Computed properties of TaCo2Pd (Pmmn)

TaCo2Pd was derived from TaPt2Pd (Pmmn) by replacing Pt by Co.

The geometry is from r2SCAN (VASP, 450 eV cutoff) under symmetry constraints. Single-point runs followed with PBEsol+SOC (VASP). Values from PBEsol (VASP) follow a separate relaxation.

Computing times, on virtual CPUs of a shared Intel Xeon server
Method | k-points | One run
r2SCAN (VASP) | 8×6×7 | not given
PBEsol (VASP) | 8×6×7 | not given
PBEsol+SOC (VASP) | 8×6×7 | not given
PBEsol+DMFT (w2dynamics) | 8×8×6 | 15 min on 8 CPUs
One run is the wall time to compute the 8-atom cell from scratch, at fixed geometry with those k-points, plus any analysis of its bands, orbitals and charges, which differs between methods. DMFT's k-points and times are for primitive cells, which can have fewer atoms, and one run covers its bands and all the iterations of its loop.

r2SCAN tends to overstate a metal's moments. Optical values are for the mean permittivity over polarisations, from direct transitions, broadened by 0.1 eV or more, and lack excitons, local fields and phonons. They have a k-mesh of their own (12×10×10), which can leave them a few per cent off. Free electrons have Gaussian fillings of 0.2 eV here, and an assumed damping of 0.1 eV. In tests on known metals, the reflectance of orange or red light was typically 5 points off, but up to 30 in coloured ones such as copper and gold. Bulk TaCo2Pd was computed with parallel spins. At its relaxed geometry under PBEsol, the lower of two antiparallel starts ends within 15 meV per magnetic atom, so the true order is left open. That test may not hold for r2SCAN, which finds much larger moments.

The crystal is orthorhombic (Pmmn). Its primitive cell in JSON:
{"lattice_angstrom": [[4.3289, 0.0, 0.0], [0.0, 5.3436, 0.0], [0.0, 0.0, 4.5948]], "species": ["Pd", "Pd", "Ta", "Ta", "Co", "Co", "Co", "Co"], "fractional": [[0.5, 0.0, 0.1825], [0.0, 0.5, 0.8175], [0.5, 0.5, 0.1751], [0.0, 0.0, 0.8249], [0.5, 0.2518, 0.663], [0.0, 0.2482, 0.337], [0.5, 0.7482, 0.663], [0.0, 0.7518, 0.337]]}

Property | r2SCAN | PBEsol | PBEsol+SOC
Formation energy (eV/atom) | −0.091 | −0.223 | n/a
Spin moment per atom (μB) | 0.50 | 0.20 | 0.27
Volume per atom (Å³) | 13.29 | 12.77 | n/a
Reflectance at 589 nm (%) | 54.9 | 58.0 | n/a

It has no band gap in r2SCAN, and the states at the Fermi level are mainly Co d. The force field EAM has no result, as it relaxes the parent to another structure. Dynamical mean-field theory (PBEsol+DMFT in w2dynamics; U = 7.3 eV and J = 0.88 eV on Co d; U = 5.1 eV and J = 0.7 eV on Pd d) describes the paramagnet at 600 K. Such results depend on U and J. The paramagnet is a Fermi liquid. It has a mass enhancement of 1.6 and no large unscreened d moment.

At 0 K, the machine-learned potential PET-OMat-S finds no imaginary vibration in a supercell of 64 atoms.